Relaxed structures: HfSnSi2O8

In HfSnSi2O8, every Sn atom was replaced by Ti, Ge or Zr. Each began in the structure of HfSnSi2O8, and the atoms and the lattice relaxed within its symmetry.

HfSnSi2O8 (Immm), relaxed in r2SCAN (VASP):
{"group": "Immm", "cell": {"a": 5.881, "b": 6.307, "c": 6.461}, "sites": [["Hf", "2a", 0, 0, 0], ["O", "4i", 0, 0, 0.3216], ["O", "4j", 0, 0.5, 0.1781], ["O", "8n", 0.2491, 0.222, 0], ["Si", "4f", 0.2461, 0, 0.5], ["Sn", "2b", 0, 0.5, 0.5]]}

HfSnSi2O8 (Immm), relaxed in PBEsol+U (VASP):
{"group": "Immm", "cell": {"a": 5.884, "b": 6.332, "c": 6.468}, "sites": [["Hf", "2a", 0, 0, 0], ["O", "4i", 0, 0, 0.3214], ["O", "4j", 0, 0.5, 0.1776], ["O", "8n", 0.2478, 0.2219, 0], ["Si", "4f", 0.2458, 0, 0.5], ["Sn", "2b", 0, 0.5, 0.5]]}

HfSnSi2O8 (Immm), relaxed in LAK (VASP):
{"group": "Immm", "cell": {"a": 5.919, "b": 6.301, "c": 6.487}, "sites": [["Hf", "2a", 0, 0, 0], ["O", "4i", 0, 0, 0.322], ["O", "4j", 0, 0.5, 0.1781], ["O", "8n", 0.2498, 0.2218, 0], ["Si", "4f", 0.246, 0, 0.5], ["Sn", "2b", 0, 0.5, 0.5]]}

HfSnSi2O8 (Immm), relaxed in RPBE (SIESTA):
{"group": "Immm", "cell": {"a": 6.013, "b": 6.417, "c": 6.595}, "sites": [["Hf", "2a", 0, 0, 0], ["O", "4i", 0, 0, 0.322], ["O", "4j", 0, 0.5, 0.1764], ["O", "8n", 0.2463, 0.2218, 0], ["Si", "4f", 0.2447, 0, 0.5], ["Sn", "2b", 0, 0.5, 0.5]]}

HfTiSi2O8 (Immm), relaxed in PBEsol+U (VASP):
{"group": "Immm", "cell": {"a": 5.767, "b": 6.284, "c": 6.426}, "sites": [["Hf", "2a", 0, 0, 0], ["O", "4i", 0, 0, 0.3204], ["O", "4j", 0, 0.5, 0.1805], ["O", "8n", 0.2402, 0.2837, 0.5], ["Si", "4f", 0.2469, 0, 0.5], ["Ti", "2b", 0, 0.5, 0.5]]}

HfTiSi2O8 (Immm), relaxed in LAK (VASP):
{"group": "Immm", "cell": {"a": 5.775, "b": 6.278, "c": 6.441}, "sites": [["Hf", "2a", 0, 0, 0], ["O", "4i", 0, 0, 0.3212], ["O", "4j", 0, 0.5, 0.1801], ["O", "8n", 0.2386, 0.2835, 0.5], ["Si", "4f", 0.2463, 0, 0.5], ["Ti", "2b", 0, 0.5, 0.5]]}

HfTiSi2O8 (Immm), relaxed in RPBE (SIESTA):
{"group": "Immm", "cell": {"a": 5.818, "b": 6.359, "c": 6.535}, "sites": [["Hf", "2a", 0, 0, 0], ["O", "4i", 0, 0, 0.3206], ["O", "4j", 0, 0.5, 0.1801], ["O", "8n", 0.2363, 0.2861, 0.5], ["Si", "4f", 0.2471, 0, 0.5], ["Ti", "2b", 0, 0.5, 0.5]]}

HfGeSi2O8 (Immm), relaxed in PBEsol+U (VASP):
{"group": "Immm", "cell": {"a": 5.771, "b": 6.184, "c": 6.355}, "sites": [["Ge", "2b", 0, 0.5, 0.5], ["Hf", "2a", 0, 0, 0], ["O", "4i", 0, 0, 0.32], ["O", "4j", 0, 0.5, 0.1822], ["O", "8n", 0.2353, 0.2873, 0.5], ["Si", "4f", 0.2423, 0, 0.5]]}

HfGeSi2O8 (Immm), relaxed in RPBE (SIESTA):
{"group": "Immm", "cell": {"a": 5.876, "b": 6.269, "c": 6.482}, "sites": [["Ge", "2b", 0, 0.5, 0.5], ["Hf", "2a", 0, 0, 0], ["O", "4i", 0, 0, 0.3205], ["O", "4j", 0, 0.5, 0.1802], ["O", "8n", 0.2361, 0.288, 0.5], ["Si", "4f", 0.2411, 0, 0.5]]}

HfZrSi2O8 (Immm), unstable to distortion according to a learned potential, relaxed in r2SCAN (VASP):
{"group": "Immm", "cell": {"a": 5.918, "b": 6.331, "c": 6.528}, "sites": [["Hf", "2a", 0, 0, 0], ["O", "4i", 0, 0, 0.3216], ["O", "4j", 0, 0.5, 0.1775], ["O", "8n", 0.2474, 0.2226, 0], ["Si", "4f", 0.2493, 0.5, 0], ["Zr", "2b", 0, 0.5, 0.5]]}

HfZrSi2O8 (Immm), unstable to distortion according to a learned potential, relaxed in PBEsol (Quantum ESPRESSO):
{"group": "Immm", "cell": {"a": 5.91, "b": 6.351, "c": 6.533}, "sites": [["Hf", "2a", 0, 0, 0], ["O", "4i", 0, 0, 0.3216], ["O", "4j", 0, 0.5, 0.1778], ["O", "8n", 0.2487, 0.2219, 0], ["Si", "4f", 0.2497, 0.5, 0], ["Zr", "2b", 0, 0.5, 0.5]]}

HfZrSi2O8 (Immm), unstable to distortion according to a learned potential, relaxed in PBEsol+U (VASP):
{"group": "Immm", "cell": {"a": 5.905, "b": 6.349, "c": 6.526}, "sites": [["Hf", "2a", 0, 0, 0], ["O", "4i", 0, 0, 0.3213], ["O", "4j", 0, 0.5, 0.1779], ["O", "8n", 0.2478, 0.2216, 0], ["Si", "4f", 0.2495, 0.5, 0], ["Zr", "2b", 0, 0.5, 0.5]]}

HfZrSi2O8 (Immm), unstable to distortion according to a learned potential, relaxed in LAK (VASP):
{"group": "Immm", "cell": {"a": 5.957, "b": 6.338, "c": 6.561}, "sites": [["Hf", "2a", 0, 0, 0], ["O", "4i", 0, 0, 0.3219], ["O", "4j", 0, 0.5, 0.1771], ["O", "8n", 0.2472, 0.2231, 0], ["Si", "4f", 0.2492, 0.5, 0], ["Zr", "2b", 0, 0.5, 0.5]]}

HfZrSi2O8 (Immm), unstable to distortion according to a learned potential, relaxed in RPBE (SIESTA):
{"group": "Immm", "cell": {"a": 6.008, "b": 6.418, "c": 6.639}, "sites": [["Hf", "2a", 0, 0, 0], ["O", "4i", 0, 0, 0.3215], ["O", "4j", 0, 0.5, 0.1781], ["O", "8n", 0.2486, 0.2206, 0], ["Si", "4f", 0.2496, 0.5, 0], ["Zr", "2b", 0, 0.5, 0.5]]}

HfGeSi2O8 (Immm), held on the lattice of HfSnSi2O8, relaxed in r2SCAN (VASP):
{"group": "Immm", "cell": {"a": 5.88, "b": 6.307, "c": 6.462}, "sites": [["Ge", "2b", 0, 0.5, 0.5], ["Hf", "2a", 0, 0, 0], ["O", "4i", 0, 0, 0.3214], ["O", "4j", 0, 0.5, 0.1807], ["O", "8n", 0.2342, 0.2901, 0.5], ["Si", "4f", 0.2412, 0, 0.5]]}

HfGeSi2O8 (Immm), held on the lattice of HfSnSi2O8, relaxed in PBEsol (Quantum ESPRESSO):
{"group": "Immm", "cell": {"a": 5.885, "b": 6.333, "c": 6.474}, "sites": [["Ge", "2b", 0, 0.5, 0.5], ["Hf", "2a", 0, 0, 0], ["O", "4i", 0, 0, 0.3215], ["O", "4j", 0, 0.5, 0.18], ["O", "8n", 0.2345, 0.29, 0.5], ["Si", "4f", 0.2412, 0, 0.5]]}

HfGeSi2O8 (Immm), held on the lattice of HfSnSi2O8, relaxed in PBEsol+U (VASP):
{"group": "Immm", "cell": {"a": 5.884, "b": 6.332, "c": 6.468}, "sites": [["Ge", "2b", 0, 0.5, 0.5], ["Hf", "2a", 0, 0, 0], ["O", "4i", 0, 0, 0.3211], ["O", "4j", 0, 0.5, 0.1804], ["O", "8n", 0.2364, 0.2893, 0.5], ["Si", "4f", 0.2414, 0, 0.5]]}

HfGeSi2O8 (Immm), held on the lattice of HfSnSi2O8, relaxed in LAK (VASP):
{"group": "Immm", "cell": {"a": 5.919, "b": 6.301, "c": 6.488}, "sites": [["Ge", "2b", 0, 0.5, 0.5], ["Hf", "2a", 0, 0, 0], ["O", "4i", 0, 0, 0.322], ["O", "4j", 0, 0.5, 0.1805], ["O", "8n", 0.2351, 0.2894, 0.5], ["Si", "4f", 0.2405, 0, 0.5]]}

HfGeSi2O8 (Immm), held on the lattice of HfSnSi2O8, relaxed in RPBE (SIESTA):
{"group": "Immm", "cell": {"a": 6.013, "b": 6.417, "c": 6.595}, "sites": [["Ge", "2b", 0, 0.5, 0.5], ["Hf", "2a", 0, 0, 0], ["O", "4i", 0, 0, 0.3218], ["O", "4j", 0, 0.5, 0.1786], ["O", "8n", 0.2378, 0.2897, 0.5], ["Si", "4f", 0.2401, 0, 0.5]]}
